Relaxed structures: HfTa3C4

One point defect at a time was put into HfTa3C4: Hf vacancy; Ta vacancy (site 1 of 2); Ta vacancy (site 2 of 2). The perfect cell has 32 atoms. Its lattice was held, and the atoms relaxed.

HfTa3C4 (Cmmm), relaxed in PBEsol:
{"group": "Cmmm", "cell": {"a": 6.331, "b": 8.957, "c": 3.164}, "sites": [["C", "4h", 0.2443, 0.5, 0.5], ["C", "4i", 0, 0.2527, 0], ["Hf", "2a", 0, 0, 0], ["Ta", "2b", 0, 0.5, 0], ["Ta", "4f", 0.25, 0.25, 0.5]]}

A neutral Hf vacancy in HfTa3C4 (Cmmm), 32-atom cell, relaxed in r2SCAN:
{"group": "Immm", "cell": {"a": 6.365, "b": 9.007, "c": 12.723}, "sites": [["C", "4g", 0, 0.2531, 0], ["C", "4h", 0, 0.2535, 0.5], ["C", "8l", 0, 0.2534, 0.2497], ["C", "8m", 0.2404, 0.5, 0.3723], ["C", "8m", 0.2442, 0.5, 0.1241], ["Hf", "2c", 0, 0, 0.5], ["Hf", "4i", 0, 0, 0.2493], ["Ta", "2b", 0, 0.5, 0.5], ["Ta", "2d", 0, 0.5, 0], ["Ta", "4j", 0, 0.5, 0.242], ["Ta", "16o", 0.2473, 0.2388, 0.1219]]}

A neutral Hf vacancy in HfTa3C4 (Cmmm), 32-atom cell, relaxed in PBEsol:
{"group": "Immm", "cell": {"a": 6.331, "b": 8.957, "c": 12.655}, "sites": [["C", "4g", 0, 0.2524, 0], ["C", "4h", 0, 0.2533, 0.5], ["C", "8l", 0, 0.2533, 0.2498], ["C", "8m", 0.2413, 0.5, 0.3733], ["C", "8m", 0.2444, 0.5, 0.1244], ["Hf", "2c", 0, 0, 0.5], ["Hf", "4i", 0, 0, 0.249], ["Ta", "2b", 0, 0.5, 0.5], ["Ta", "2d", 0, 0.5, 0], ["Ta", "4j", 0, 0.5, 0.2436], ["Ta", "16o", 0.2474, 0.2409, 0.1223]]}

A neutral Ta vacancy (site 1 of 2) in HfTa3C4 (Cmmm), 32-atom cell, relaxed in r2SCAN:
{"group": "C2/m", "cell": {"a": 11.029, "b": 12.723, "c": 6.365, "beta": 125.25}, "sites": [["C", "4i", 0.2415, 0, 0.7512], ["C", "4i", 0.2497, 0.5, 0.755], ["C", "8j", 0.0018, 0.1246, 0.7534], ["C", "8j", 0.0045, 0.3695, 0.7472], ["C", "8j", 0.2499, 0.2502, 0.2444], ["Hf", "8j", 0.2427, 0.3767, 0.4908], ["Ta", "2a", 0, 0, 0], ["Ta", "2c", 0, 0, 0.5], ["Ta", "2d", 0, 0.5, 0.5], ["Ta", "4g", 0, 0.2533, 0], ["Ta", "4h", 0, 0.2422, 0.5], ["Ta", "8j", 0.2417, 0.3776, 0.9948]]}

A neutral Ta vacancy (site 1 of 2) in HfTa3C4 (Cmmm), 32-atom cell, relaxed in PBEsol:
{"group": "C2/m", "cell": {"a": 10.968, "b": 12.655, "c": 6.331, "beta": 125.25}, "sites": [["C", "4i", 0.2425, 0.5, 0.7332], ["C", "4i", 0.2498, 0, 0.7448], ["C", "8j", 0.0019, 0.3753, 0.2505], ["C", "8j", 0.0043, 0.1295, 0.2605], ["C", "8j", 0.2499, 0.2501, 0.7445], ["Hf", "8j", 0.2436, 0.1235, 0.9954], ["Ta", "2b", 0, 0.5, 0], ["Ta", "2c", 0, 0, 0.5], ["Ta", "2d", 0, 0.5, 0.5], ["Ta", "4g", 0, 0.2471, 0], ["Ta", "4h", 0, 0.2568, 0.5], ["Ta", "8j", 0.243, 0.1228, 0.4903]]}

A neutral Ta vacancy (site 2 of 2) in HfTa3C4 (Cmmm), 32-atom cell, relaxed in r2SCAN:
{"group": "Immm", "cell": {"a": 6.365, "b": 9.007, "c": 12.723}, "sites": [["C", "4g", 0, 0.252, 0], ["C", "4h", 0, 0.2505, 0.5], ["C", "8l", 0, 0.253, 0.2502], ["C", "8m", 0.2427, 0.5, 0.1237], ["C", "8m", 0.2489, 0.5, 0.3698], ["Hf", "2a", 0, 0, 0], ["Hf", "2c", 0, 0, 0.5], ["Hf", "4i", 0, 0, 0.2563], ["Ta", "2d", 0, 0.5, 0], ["Ta", "4j", 0, 0.5, 0.2524], ["Ta", "16o", 0.2461, 0.2598, 0.3775]]}

A neutral Ta vacancy (site 2 of 2) in HfTa3C4 (Cmmm), 32-atom cell, relaxed in PBEsol:
{"group": "Immm", "cell": {"a": 6.331, "b": 8.957, "c": 12.655}, "sites": [["C", "4g", 0, 0.2521, 0], ["C", "4h", 0, 0.2513, 0.5], ["C", "8l", 0, 0.2527, 0.2501], ["C", "8m", 0.2432, 0.5, 0.1239], ["C", "8m", 0.2477, 0.5, 0.3708], ["Hf", "2a", 0, 0, 0], ["Hf", "2c", 0, 0, 0.5], ["Hf", "4i", 0, 0, 0.2554], ["Ta", "2d", 0, 0.5, 0], ["Ta", "4j", 0, 0.5, 0.2522], ["Ta", "16o", 0.2466, 0.2582, 0.3771]]}
